Relaxed structures: Zr3SiC

Superlattices of Zr3SiC and Zr3SiB were built with (001) interfaces. Each has n planes of C and then n of B, and n was varied. Indices refer to the conventional cell of the ordered crystal (Cmcm). Each stands free: its atoms and lattice relaxed, so the two kinds of layer share one in-plane lattice. The two pure crystals are given unstrained, in the same structure.

Zr3SiC (Cmcm), relaxed in PBEsol (VASP):
{"group": "Cmcm", "cell": {"a": 3.453, "b": 11.097, "c": 8.775}, "sites": [["C", "4a", 0, 0, 0], ["Si", "4c", 0, 0.2504, 0.25], ["Zr", "4c", 0, 0.0573, 0.75], ["Zr", "8f", 0, 0.3686, 0.5503]]}

Zr6Si2BC (C2/m), 1 + 1 superlattice, relaxed in PBEsol (VASP):
{"group": "C2/m", "cell": {"a": 10.997, "b": 3.512, "c": 8.9, "beta": 90.25}, "sites": [["B", "2a", 0, 0, 0], ["C", "2c", 0, 0, 0.5], ["Si", "4i", 0.2481, 0, 0.7458], ["Zr", "4i", 0.0579, 0, 0.2549], ["Zr", "4i", 0.132, 0.5, 0.5479], ["Zr", "4i", 0.1376, 0.5, 0.9467]]}

Zr6Si2BC (Amm2), 2 + 2 superlattice, relaxed in PBEsol (VASP):
{"group": "Amm2", "cell": {"a": 17.794, "b": 3.512, "c": 10.998}, "sites": [["B", "4c", 0.3732, 0, 0.001], ["C", "4c", 0.123, 0, 0.999], ["Si", "2a", 0, 0, 0.2483], ["Si", "2b", 0.5, 0, 0.2472], ["Si", "4c", 0.2462, 0, 0.7519], ["Zr", "2a", 0, 0, 0.9409], ["Zr", "2b", 0.5, 0, 0.9427], ["Zr", "4c", 0.0984, 0, 0.6303], ["Zr", "4c", 0.1473, 0, 0.3668], ["Zr", "4c", 0.2455, 0, 0.058], ["Zr", "4c", 0.3468, 0, 0.3636], ["Zr", "4c", 0.3985, 0, 0.6398]]}

Zr3SiB (Cmcm), relaxed in PBEsol (VASP):
{"group": "Cmcm", "cell": {"a": 3.639, "b": 10.599, "c": 9.057}, "sites": [["B", "4a", 0, 0, 0], ["Si", "4c", 0, 0.239, 0.25], ["Zr", "4c", 0, 0.0597, 0.75], ["Zr", "8f", 0, 0.3604, 0.5507]]}
